Relaxed structures: Hg2Mo2O7

In Hg2Mo2O7, one Mo atom in 8 was replaced by V, Nb or W. All runs used one cell of 44 atoms, in which the atoms and the lattice relaxed.

Hg2Mo2O7 (P2/c), relaxed in r2SCAN:
{"group": "P2/c", "cell": {"a": 6.027, "b": 3.981, "c": 14.445, "beta": 104.71}, "sites": [["Hg", "4g", 0.1446, 0.164, 0.0635], ["Mo", "4g", 0.311, 0.4711, 0.8158], ["O", "2e", 0, 0.4508, 0.25], ["O", "4g", 0.2941, 0.4676, 0.4312], ["O", "4g", 0.3099, 0.0357, 0.8042], ["O", "4g", 0.3655, 0.461, 0.1688]]}

Hg2Mo2O7 (P2/c), relaxed in PBEsol:
{"group": "P2/c", "cell": {"a": 6.044, "b": 3.928, "c": 14.418, "beta": 104.84}, "sites": [["Hg", "4g", 0.144, 0.1694, 0.0626], ["Mo", "4g", 0.311, 0.4754, 0.8153], ["O", "2e", 0, 0.4543, 0.25], ["O", "4g", 0.2952, 0.4679, 0.4315], ["O", "4g", 0.3105, 0.0312, 0.8032], ["O", "4g", 0.3648, 0.4618, 0.1686]]}

V substituting for Mo in Hg2Mo2O7 (P2/c), 1 in 8, relaxed in r2SCAN (doubtful: the cells may differ in a second way, such as a distortion that only some of them made, so their differences needn't come from the stated change):
44
Lattice="-5.9367 3.8849 -0.0019 -5.9684 -3.9344 -0.0423 2.4021 0.0816 13.8209" pbc="T T T"
O -8.059 -1.605 0.945
Hg -5.219 -0.75 0.959
O -7.907 1.73 1.042
Hg -5.44 3.376 0.96
O -4.43 -2.147 2.349
O -2.805 0.064 2.358
O -4.431 2.305 2.454
Mo -2.52 1.785 2.56
Mo -8.483 1.711 2.658
O -8.326 0.035 3.134
O -6.862 -2.201 3.363
O -6.924 2.384 3.557
O -5.44 0.125 3.955
Mo -5.289 1.799 4.34
V -5.284 -2.185 4.391
O -5.09 -3.812 4.566
O -3.506 -1.681 4.557
O -3.354 1.813 4.623
O -5.967 -1.719 5.861
Hg -8.264 -0.727 5.87
Hg -2.508 -0.525 5.946
O -5.773 1.866 6.024
Hg -1.07 0.622 7.701
Hg -7.015 0.755 7.699
O -3.593 -2.292 7.837
O -3.652 2.234 7.797
O -4.412 -0.031 9.128
O -6.062 -2.22 9.168
O -6.095 2.106 9.17
Mo -4.224 -1.752 9.358
Mo -4.194 2.188 9.433
O -4.086 3.853 9.922
O -2.595 1.558 10.262
O -2.644 -1.712 10.366
O -7.121 -0.039 10.654
Mo -7.017 -1.721 11.123
Mo -0.968 -1.765 11.281
O -5.118 -1.785 11.402
O -0.786 -0.032 11.434
O -5.062 1.628 11.394
O -1.488 -2.267 12.826
O -1.61 2.211 12.777
Hg -4.321 -3.091 12.917
Hg -4.05 0.617 12.963

V substituting for Mo in Hg2Mo2O7 (P2/c), 1 in 8, relaxed in PBEsol (doubtful: this method may have relaxed the cell to another structure than the given one):
44
Lattice="-6.0039 3.9021 -0.0404 -6.009 -3.9102 -0.0453 2.472 0.0103 13.8146" pbc="T T T"
O -8.016 -1.81 0.875
Hg -5.387 -0.673 0.891
O -7.993 2.037 0.9
Hg -5.366 3.28 0.907
O -4.447 -1.914 2.284
O -4.428 2.116 2.353
Mo -8.574 1.818 2.52
O -2.629 0.072 2.642
Mo -2.464 1.822 2.576
O -8.536 0.075 2.708
O -6.88 -1.902 3.389
O -6.926 2.156 3.44
O -5.195 -3.782 4.246
O -5.281 0.104 4.167
Mo -5.291 1.838 4.31
V -5.258 -2.124 4.351
O -3.413 -1.829 4.548
O -3.355 2.014 4.576
O -5.847 -1.851 5.879
Hg -8.394 -0.652 5.908
Hg -2.456 -0.618 5.939
O -5.8 2.093 5.963
Hg -7.087 0.737 7.617
Hg -1.06 0.738 7.611
O -3.704 -2.065 7.771
O -3.708 1.84 7.772
O -6.149 -2.097 9.146
O -6.153 1.839 9.159
Mo -4.265 -1.842 9.388
Mo -4.257 2.063 9.392
O -4.315 -0.096 9.536
O -4.286 3.809 9.551
O -2.64 -2.095 10.325
O -2.633 1.782 10.313
O -6.978 -0.099 11.019
O -0.961 -0.094 11.102
Mo -7.02 -1.844 11.196
Mo -1.009 -1.841 11.246
O -5.127 -2.082 11.43
O -5.116 1.813 11.433
O -1.544 -2.077 12.865
O -1.568 1.863 12.856
Hg -4.198 -3.191 12.967
Hg -4.183 0.715 12.97

Nb substituting for Mo in Hg2Mo2O7 (P2/c), 1 in 8, relaxed in r2SCAN (doubtful: the cells may differ in a second way, such as a distortion that only some of them made, so their differences needn't come from the stated change):
44
Lattice="-6.0065 3.8889 0.0019 -6.025 -3.9187 -0.0293 2.4074 0.0619 13.8758" pbc="T T T"
Hg -5.506 -0.534 0.909
O -8.037 -2.193 0.963
O -8.081 2.299 0.981
Hg -5.248 3.179 0.964
O -8.82 0.063 2.347
O -4.469 -1.63 2.38
O -4.445 1.815 2.373
Mo -8.616 1.792 2.528
Mo -2.521 1.738 2.628
O -2.432 0.055 3.108
O -6.943 1.743 3.439
O -7.034 -1.521 3.453
O 0.552 0.038 3.985
Nb -5.361 -2.109 4.352
Mo -5.338 1.844 4.432
O -3.371 -2.087 4.632
O -5.142 0.101 4.574
O -3.469 2.207 4.614
Hg -2.447 -0.68 5.964
Hg -8.497 -0.499 5.951
O -5.953 2.254 6.011
O -5.996 -2.063 6.062
Hg -1.094 0.802 7.726
Hg -7.131 0.609 7.779
O -3.754 -1.701 7.858
O -3.655 1.613 7.914
O -6.182 -1.821 9.228
O -4.459 3.856 9.247
O -6.12 1.675 9.269
Mo -4.269 2.133 9.448
Mo -4.282 -1.738 9.496
O -4.171 -0.067 9.975
O -2.656 -2.342 10.323
O -2.672 2.165 10.43
O -1.182 -0.036 10.733
Mo -1.084 -1.716 11.205
Mo -7.011 -1.801 11.315
O -5.161 -2.278 11.455
O -6.84 -0.065 11.465
O -5.179 2.111 11.492
O -1.617 -1.708 12.827
O -1.525 1.617 12.883
Hg -4.122 -3.302 12.995
Hg -4.368 0.807 12.982

Nb substituting for Mo in Hg2Mo2O7 (P2/c), 1 in 8, relaxed in PBEsol (doubtful: this method may have relaxed the cell to another structure than the given one):
44
Lattice="-6.0389 3.9018 -0.0488 -6.0588 -3.9335 -0.0694 2.5255 0.0434 13.869" pbc="T T T"
O -8.141 -1.877 0.815
Hg -5.42 -0.662 0.846
O -8.054 2.096 0.886
Hg -5.397 3.255 0.867
O -4.456 -1.79 2.32
O -4.471 2.114 2.347
Mo -8.595 1.85 2.503
Mo -2.544 1.856 2.532
O -8.671 0.104 2.618
O -2.598 0.112 2.728
O -6.998 -1.754 3.321
O -6.952 2.088 3.421
O -5.324 -3.837 4.246
Nb -5.339 -2.014 4.346
O -5.265 0.166 4.252
Mo -5.319 1.93 4.364
O -3.371 -1.857 4.612
O -3.407 2.095 4.6
Hg -8.462 -0.627 5.914
O -6.068 -1.752 6.018
Hg -2.415 -0.654 6.019
O -5.89 2.129 6.008
Hg -7.093 0.708 7.637
Hg -1.02 0.754 7.666
O -3.689 -2.099 7.792
O -3.658 1.816 7.79
O -6.136 -2.092 9.163
O -6.12 1.79 9.167
Mo -4.244 -1.868 9.416
Mo -4.228 2.047 9.412
O -4.262 -0.123 9.566
O -4.283 3.792 9.551
O -2.617 -2.151 10.345
O -2.604 1.803 10.341
O -6.972 -0.131 11.055
O -0.935 -0.116 11.057
Mo -7.021 -1.878 11.195
Mo -0.972 -1.858 11.251
O -5.123 -2.137 11.428
O -5.109 1.801 11.434
O -1.484 -2.052 12.877
O -1.504 1.81 12.874
Hg -4.171 -3.224 12.957
Hg -4.182 0.692 12.96
